Computed properties of Ca2AlN4 (I4/mmm)

Ca2AlN4 was built from Ca2AlO4 (I4/mmm) by replacing O by N.

How was it computed?
We optimised the atoms and lattice with plane-wave r2SCAN in our DFT code, keeping the symmetry. We then ran the hybrid HSE06 (our DFT code) on the result. For comparison we relaxed it with PBEsol (our DFT code).

Computing times, on virtual CPUs of a shared AMD EPYC server
Method | k-points | One run
r2SCAN (our DFT code) | 11×11×11 | 46 s on 1 CPU
r2SCAN (VASP) | 11×11×11 | not given
PBEsol (our DFT code) | 11×11×11 | 28 s on 1 CPU
r2SCAN+D3(BJ) (our DFT code) | 11×11×11 | 29 s on 1 CPU
rMS-RPBEl (VASP) | 11×11×11 | not given
HSE06 (our DFT code) | 9×9×9 | 33 s on 6 CPUs
RPA@r2SCAN (VASP) | n/a | not given
One run is the wall time to compute the 7-atom cell from scratch, at fixed geometry with those k-points, plus any analysis of its bands, orbitals and charges, which differs between methods. The RPA's time for a cell covers about twenty starts of its program, on the primitive cell and several k-meshes, which count as one run.

A machine-learned potential finds that this structure, once disturbed, distorts and gains at least 457 meV per atom. HSE06 tends to make a metal's bands too wide and its moments too large, so a GGA is often nearer to measurement. The density of states is a broadened average over interpolated bands, and can be 20% or more from the value at the Fermi level itself.

Where are the atoms?
The crystal is tetragonal (I4/mmm). Its primitive cell in POSCAR format:
Ca2AlN4
1.0
0 -3.787 0
-3.787 0 0
1.8935 -1.8935 -6.0907
N Al Ca
4 1 2
Direct
0.5 0 0
0 0.5 0
0.1598 0.8402 0.6805
0.8402 0.1598 0.3195
0 0 0
0.3566 0.6434 0.2868
0.6434 0.3566 0.7132

What does the calculation predict?
Property | r2SCAN | HSE06 | PBEsol
Formation energy (eV/atom) | −0.094 | n/a | −0.091
Volume per atom (Å³) | 12.48 | n/a | 12.27
Density of states at E_F (states/eV per atom) | 0.82 | 0.59 | 0.85
Highest phonon at Γ (cm⁻¹) | n/a | n/a | 818

It has no band gap in r2SCAN, and the states at the Fermi level are mainly N p. It has none in HSE06 either. In VASP, r2SCAN gives a formation energy of −0.149 eV/atom. Local-orbital LDA in the program SIESTA disagrees on the formation energy, giving −0.636 eV/atom. rMS-RPBEl in the program VASP disagrees on the formation energy, giving 0.175 eV/atom.

What is known of its stability?
At 0 K, PBEsol finds it unstable, with imaginary vibration at the zone centre (down to 45i cm⁻¹). The RPA's numerical error is about 5 meV per atom in a crystal with a clear gap and 15 in one without, or at times three times that, so it doesn't resolve smaller differences. In RPA@r2SCAN (VASP), at the r2SCAN geometry, this crystal's formation energy from the elements is −0.043 eV/atom.